Relaxed structures: Ca3SnGe5P6

In Ca3SnGe5P6, every Ca atom was replaced by Mg or Sr. Each began in the structure of Ca3SnGe5P6, and the atoms and the lattice relaxed within its symmetry.

Ca3SnGe5P6 (Cm), relaxed in r2SCAN (VASP):
{"group": "Cm", "cell": {"a": 6.686, "b": 11.591, "c": 8.601, "beta": 104.97}, "sites": [["Ca", "2a", 0.4969, 0.5, 0.999], ["Ca", "4b", 0.0005, 0.3347, 0.9974], ["Ge", "2a", 0.2123, 0, 0.6326], ["Ge", "4b", 0.2108, 0.3321, 0.6327], ["Ge", "4b", 0.2889, 0.1667, 0.3679], ["P", "2a", 0.0933, 0.5, 0.771], ["P", "2a", 0.3961, 0, 0.2242], ["P", "4b", 0.0894, 0.1652, 0.7719], ["P", "4b", 0.4138, 0.327, 0.2241], ["Sn", "2a", 0.2947, 0.5, 0.385]]}

Ca3SnGe5P6 (Cm), relaxed in PBEsol (VASP):
{"group": "Cm", "cell": {"a": 6.647, "b": 11.521, "c": 8.431, "beta": 105.2}, "sites": [["Ca", "2a", 0.4962, 0.5, 0.9992], ["Ca", "4b", 0.0008, 0.335, 0.9972], ["Ge", "2a", 0.2131, 0, 0.6287], ["Ge", "4b", 0.208, 0.3307, 0.6287], ["Ge", "4b", 0.2911, 0.1666, 0.3737], ["P", "2a", 0.0932, 0.5, 0.7694], ["P", "2a", 0.3952, 0, 0.2252], ["P", "4b", 0.0887, 0.165, 0.771], ["P", "4b", 0.415, 0.3262, 0.2252], ["Sn", "2a", 0.2952, 0.5, 0.386]]}

Mg3SnGe5P6 (Cm), relaxed in PBEsol (VASP):
{"group": "Cm", "cell": {"a": 6.45, "b": 11.17, "c": 8.182, "beta": 105.21}, "sites": [["Ge", "2a", 0.2861, 0.5, 0.3678], ["Ge", "4b", 0.209, 0.3334, 0.6285], ["Ge", "4b", 0.2917, 0.17, 0.3685], ["Mg", "2a", 0.0051, 0, 0], ["Mg", "4b", 0.498, 0.1642, 0.0018], ["P", "2a", 0.1142, 0.5, 0.7914], ["P", "2a", 0.4012, 0, 0.2133], ["P", "4b", 0.0881, 0.1756, 0.7913], ["P", "4b", 0.4065, 0.3348, 0.2134], ["Sn", "2a", 0.2065, 0, 0.6205]]}

Sr3SnGe5P6 (Cm), relaxed in PBEsol (VASP):
{"group": "Cm", "cell": {"a": 6.765, "b": 11.723, "c": 8.678, "beta": 105.03}, "sites": [["Ge", "2a", 0.2112, 0, 0.6246], ["Ge", "4b", 0.2069, 0.3311, 0.6245], ["Ge", "4b", 0.2925, 0.1666, 0.3779], ["P", "2a", 0.089, 0.5, 0.7573], ["P", "2a", 0.3996, 0, 0.2371], ["P", "4b", 0.0849, 0.1651, 0.7592], ["P", "4b", 0.4186, 0.3265, 0.237], ["Sn", "2a", 0.2968, 0.5, 0.3906], ["Sr", "2a", 0.4965, 0.5, 0.9991], ["Sr", "4b", 0.0005, 0.3348, 0.9971]]}

Sr3SnGe5P6 (Cm), held on the lattice of Ca3SnGe5P6, relaxed in r2SCAN (VASP):
{"group": "Cm", "cell": {"a": 6.686, "b": 11.591, "c": 8.601, "beta": 104.97}, "sites": [["Ge", "2a", 0.2103, 0, 0.6232], ["Ge", "4b", 0.2065, 0.3313, 0.6231], ["Ge", "4b", 0.2931, 0.1666, 0.3791], ["P", "2a", 0.0882, 0.5, 0.7561], ["P", "2a", 0.4001, 0, 0.2383], ["P", "4b", 0.0846, 0.1652, 0.7582], ["P", "4b", 0.4191, 0.3265, 0.2383], ["Sn", "2a", 0.2972, 0.5, 0.3918], ["Sr", "2a", 0.4963, 0.5, 0.9991], ["Sr", "4b", 0.0006, 0.335, 0.9971]]}

Sr3SnGe5P6 (Cm), held on the lattice of Ca3SnGe5P6, relaxed in PBEsol (VASP):
{"group": "Cm", "cell": {"a": 6.647, "b": 11.521, "c": 8.432, "beta": 105.2}, "sites": [["Ge", "2a", 0.2886, 0.5, 0.3794], ["Ge", "4b", 0.2057, 0.3335, 0.6169], ["Ge", "4b", 0.2953, 0.1699, 0.3795], ["P", "2a", 0.1007, 0.5, 0.7614], ["P", "2a", 0.4113, 0, 0.2448], ["P", "4b", 0.0804, 0.174, 0.7614], ["P", "4b", 0.4158, 0.3352, 0.242], ["Sn", "2a", 0.2026, 0, 0.6076], ["Sr", "2a", 0.0044, 0, 0.0006], ["Sr", "4b", 0.4991, 0.1647, 0.0032]]}
